Computed properties of MgMn2Se3 (Cmcm)

The starting structure is that of MnSe (P6_3/mmc), with 1/3 of the Mn replaced by Mg in one ordered arrangement.

How was it computed?
GPAW relaxed the cell in PBE, with GPAW's PBE PAW data sets, plane waves to 550 eV, Gaussian smearing of 0.02 eV. That geometry also served for mBJ (VASP). A copy was also relaxed with the machine-learned potential PET-OMat-S.

Computing times, on virtual CPUs of a shared server
Method | k-points | One run
PBE (GPAW) | 7×4×7 | 8.1 min on 8 CPUs
mBJ (VASP) | 7×4×7 | not given
PET-OMat-S | n/a | under 1 s on 1 CPU
One run is the wall time to compute the 12-atom cell from scratch, at fixed geometry with those k-points, plus any analysis of its bands, orbitals and charges, which differs between methods.

The formation energy's elemental references include antiferromagnetic fcc Mn. Bulk MgMn2Se3 was computed with one antiparallel order, which can lower its symmetry. At its relaxed geometry under PBE, the parallel order ends about 230 meV per magnetic atom higher, and no other order was tried.

Where are the atoms?
The crystal is orthorhombic (Cmcm). Its primitive cell in extended XYZ format, in Å:
12
Lattice="0.7212 -3.7523 0 -0.0001 0 6.2852 -9.4004 -3.7523 -0.0002" pbc="T T T"
Mg 0 0 3.143
Mg 0 0 0
Mn -2.923 -2.507 3.137
Mn -2.923 -2.507 0.006
Mn -5.756 -4.997 3.148
Mn -5.756 -4.997 6.279
Se -0.76 -2.091 4.714
Se -7.92 -5.413 1.571
Se -3.617 -4.586 4.714
Se -1.501 -4.179 1.571
Se -7.178 -3.325 4.714
Se -5.062 -2.918 1.571

What does the calculation predict?
Property | PBE | mBJ | PET-OMat-S
Band gap (eV) | 0.53 | 1.38 | n/a
Formation energy (eV/atom) | −0.673 | n/a | −0.649
Volume per atom (Å³) | 19.89 | n/a | 20.54
Bulk modulus (GPa) | n/a | n/a | 44

In PBE the gap is nearly direct; the valence edge is mainly Mn d and Se p; the conduction edge is mainly Mn d.

What is known of its stability?
At 0 K, PET-OMat-S finds no imaginary vibration in a supercell of 48 atoms.